Trigonal Zn3HgSTe3 from first principles

This crystal was built from Cd3HgSTe3 (P3m1; itself made from CdTe by substitution) by replacing Cd by Zn.

We optimised the atoms and lattice with plane-wave PBEsol in VASP, keeping the symmetry. For comparison we relaxed it with the machine-learned potential PET-OMat-S.

Computing times, on virtual CPUs of a shared server
Method | k-points | One run
PBEsol (VASP) | 9×9×3 | 4.1 min on 1 CPU
MS2 (VASP) | 9×9×3 | 18 min on 2 CPUs
PET-OMat-S | n/a | under 1 s on 1 CPU
One run is the wall time to compute the 8-atom cell from scratch, at fixed geometry with those k-points, plus any analysis of its bands, orbitals and charges, which differs between methods.

The formation energy's elemental references include the S8 molecule.

The crystal is trigonal (P3m1). Its primitive cell in extended XYZ format, in Å:
8
Lattice="4.2402 0 0 -2.1201 3.6721 0 0 0 14.0146" pbc="T T T"
S 0 2.448 2.683
Zn 0 2.448 0.362
Zn 2.12 1.224 3.262
Zn 0 2.448 6.802
Te 2.12 1.224 5.896
Te 0 2.448 9.418
Te 2.12 1.224 13.444
Hg 2.12 1.224 10.688

Hg has 4 Te at 2.76 Å.

Formation energy (eV/atom): PBEsol gives −0.350, PET-OMat-S gives −0.397
Volume per atom (Å³): PBEsol gives 27.28, PET-OMat-S gives 28.88
Bulk modulus (GPa): PET-OMat-S gives 42

It has no band gap in PBEsol. The force field Stillinger-Weber disagrees on the bulk modulus, giving 63 GPa.

At 0 K, PET-OMat-S finds a vibration that is very soft or unstable.